Crystal record: NbMo3S3Se2Te3 (Pm)

This crystal was built from Mo4S3Se2Te3 (Pm; itself made from Mo2S3Se by substitution) by replacing 25% of the Mo by Nb in an ordered pattern.

How was it computed?
We optimised the atoms and lattice with plane-wave PBE+D3(BJ) in VASP, keeping the symmetry.

Computing times, on virtual CPUs of a shared server
Method | k-points | One run
PBE+D3(BJ) (VASP) | 6×9×3 | 2.8 min on 4 CPUs
One run is the wall time to compute the 12-atom cell from scratch, at fixed geometry with those k-points, plus any analysis of its bands, orbitals and charges, which differs between methods.

The density of states is a broadened average over interpolated bands, and can be 20% or more from the value at the Fermi level itself. The orbitals' densities at the program's own Fermi level add up to more than the PBE+D3(BJ) density of states. Two such values in three are over 10% too low, and some by half. The formation energy's elemental references include the S8 molecule.

Where are the atoms?
data_NbMo3S3Se2Te3
_symmetry_space_group_name_H-M 'Pm'
_symmetry_Int_Tables_number 6
_cell_length_a 5.782
_cell_length_b 3.272
_cell_length_c 13.186
_cell_angle_alpha 90
_cell_angle_beta 93.13
_cell_angle_gamma 90
loop_
_atom_site_label
_atom_site_fract_x
_atom_site_fract_y
_atom_site_fract_z
S1 0.9825 0 0.8682
S2 0.9519 0 0.6329
S3 0.3759 0 0.3621
Se1 0.3436 0 0.1203
Se2 0.8468 0.5 0.1258
Nb1 0.2869 0 0.7492
Mo1 0.0354 0 0.2503
Mo2 0.8175 0.5 0.7497
Mo3 0.5232 0.5 0.2491
Te1 0.4974 0.5 0.8981
Te2 0.4609 0.5 0.5988
Te3 0.878 0.5 0.3955

What does the calculation predict?
Property | PBE+D3(BJ)
Formation energy (eV/atom) | −0.665
Volume per atom (Å³) | 20.76
Density of states within 0.4 eV of E_F (states/eV per atom) | 0.29

It has no band gap in PBE+D3(BJ), and the states at the Fermi level are mainly Mo d, Nb d and Te p. Local-orbital rev-vdW-DF2 in the program CP2K disagrees on the volume per atom, giving 22.29 Å³.

What is known of its stability?
Its PBE+D3(BJ) energy of mixing from Mo4S3Se2Te3 and Nb4S3Se2Te3 in the Pm structure is +15 meV/atom.